Monoclinic BaAg2GeS3Se from first principles

BaAg2GeS3Se was built from SrAg2GeS3Se (P1) by rearranging the S and Se atoms into a pattern of space group P21, then replacing Sr by Ba.

How was it computed?
HSE06: hybrid DFT (VASP), gave the structure
r2SCAN: meta-GGA DFT (VASP), relaxed for itself
PET-OMat-S: machine-learned potential, relaxed for itself

Computing times, on virtual CPUs of a shared Intel Xeon server
Method | k-points | One run
HSE06 (VASP) | 2×2×2 | 7.6 min on 16 CPUs
r2SCAN (VASP) | 4×4×3 | 5.9 min on 8 CPUs
B1WC (VASP) | 2×2×2 | 4.2 min on 16 CPUs
PET-OMat-S | n/a | under 1 s on 1 CPU
One run is the wall time to compute the 16-atom cell from scratch, at fixed geometry with those k-points, plus any analysis of its bands, orbitals and charges, which differs between methods. Semilocal runs correct the energies, forces and stresses of HSE06 (VASP) for a coarse k-mesh, and a single run's time leaves them out.

The formation energy's elemental references include the S8 molecule. The HSE06 k-mesh is coarse, which can put its gap about 0.1 eV off.

Where are the atoms?
The crystal is monoclinic (P21). Its primitive cell in fractional coordinates:
a, b, c = 6.809, 7.132, 8.192 Å; α, β, γ = 90.6°, 90°, 90°
S 0.1967 0.3115 0.1393
S 0.7074 0.8259 0.63
S 0.3247 0.1845 0.6328
S 0.6967 0.1909 0.945
S 0.2074 0.6765 0.4544
S 0.8247 0.3179 0.4515
Se 0.8186 0.69 0.1371
Se 0.3186 0.8124 0.9473
Ge 0.517 0.0064 0.7853
Ge 0.017 0.496 0.299
Ba 0.0076 0.4929 0.7876
Ba 0.5076 0.0095 0.2967
Ag 0.0034 0.0109 0.0037
Ag 0.5242 0.5108 0.4887
Ag 0.0242 0.9917 0.5956
Ag 0.5034 0.4916 0.0806

What is known of its stability?
At 0 K, PET-OMat-S finds no imaginary vibration in a supercell of 32 atoms.

What does the calculation predict?
Property | Method and value
Band gap (eV) | HSE06 gives 1.59, r2SCAN gives 0.96
Formation energy (eV/atom) | HSE06 gives −0.885, r2SCAN gives −0.917, PET-OMat-S gives −0.769
Volume per atom (Å³) | HSE06 gives 24.86, r2SCAN gives 24.73, PET-OMat-S gives 25.57
Bulk modulus (GPa) | PET-OMat-S gives 33

In HSE06 the gap is direct; the valence edge is mainly S p and Ag d. PBEsol in the program VASP disagrees on the band gap, giving 0.44 eV.